Relaxed structures: Ba2LaTaO6

Biaxial strain was applied to Ba2LaTaO6 in the (0001) plane. Positive strain is tensile. The atoms and the rest of the lattice relaxed, so that the only stress is the imposed one.

Ba2LaTaO6 (R-3), relaxed in PBE:
{"group": "R-3", "cell": {"a": 6.186, "c": 14.894}, "sites": [["Ba", "6c", 0, 0, 0.2529], ["La", "3a", 0, 0, 0], ["O", "18f", 0.0336, 0.4547, 0.2446], ["Ta", "3b", 0, 0, 0.5]]}

Ba2LaTaO6 (R-3), +1.5% biaxial strain in the (0001) plane, relaxed in PBE:
{"group": "R-3", "cell": {"a": 6.279, "c": 14.693}, "sites": [["Ba", "6c", 0, 0, 0.2553], ["La", "3a", 0, 0, 0], ["O", "18f", 0.0367, 0.4566, 0.2458], ["Ta", "3b", 0, 0, 0.5]]}

Ba2LaTaO6 (R-3), +1.5% biaxial strain in the (0001) plane, relaxed in r2SCAN:
{"group": "R-3", "cell": {"a": 6.249, "c": 14.598}, "sites": [["Ba", "6c", 0, 0, 0.2545], ["La", "3a", 0, 0, 0], ["O", "18f", 0.037, 0.4588, 0.2456], ["Ta", "3b", 0, 0, 0.5]]}

Ba2LaTaO6 (R-3), +3% biaxial strain in the (0001) plane, relaxed in PBE:
{"group": "R-3", "cell": {"a": 6.372, "c": 14.531}, "sites": [["Ba", "6c", 0, 0, 0.2572], ["La", "3a", 0, 0, 0], ["O", "18f", 0.0392, 0.4599, 0.2468], ["Ta", "3b", 0, 0, 0.5]]}

Ba2LaTaO6 (R-3), +3% biaxial strain in the (0001) plane, relaxed in r2SCAN:
{"group": "R-3", "cell": {"a": 6.342, "c": 14.433}, "sites": [["Ba", "6c", 0, 0, 0.256], ["La", "3a", 0, 0, 0], ["O", "18f", 0.0395, 0.4616, 0.2465], ["Ta", "3b", 0, 0, 0.5]]}

Ba2LaTaO6 (R-3), +4.5% biaxial strain in the (0001) plane, relaxed in PBE:
{"group": "R-3", "cell": {"a": 6.465, "c": 14.401}, "sites": [["Ba", "6c", 0, 0, 0.2588], ["La", "3a", 0, 0, 0], ["O", "18f", 0.0414, 0.4644, 0.2477], ["Ta", "3b", 0, 0, 0.5]]}

Ba2LaTaO6 (R-3), +4.5% biaxial strain in the (0001) plane, relaxed in r2SCAN:
{"group": "R-3", "cell": {"a": 6.434, "c": 14.297}, "sites": [["Ba", "6c", 0, 0, 0.2573], ["La", "3a", 0, 0, 0], ["O", "18f", 0.0417, 0.4657, 0.2474], ["Ta", "3b", 0, 0, 0.5]]}

Ba2LaTaO6 (R-3), +4.5% biaxial strain in the (0001) plane, other dimensions held, relaxed in PBE:
{"group": "R-3", "cell": {"a": 6.465, "c": 14.894}, "sites": [["Ba", "6c", 0, 0, 0.2607], ["La", "3a", 0, 0, 0], ["O", "18f", 0.0408, 0.4685, 0.2466], ["Ta", "3b", 0, 0, 0.5]]}

Ba2LaTaO6 (R-3), +4.5% biaxial strain in the (0001) plane, other dimensions held, relaxed in r2SCAN:
{"group": "R-3", "cell": {"a": 6.434, "c": 14.8}, "sites": [["Ba", "6c", 0, 0, 0.2589], ["La", "3a", 0, 0, 0], ["O", "18f", 0.0408, 0.4703, 0.2461], ["Ta", "3b", 0, 0, 0.5]]}
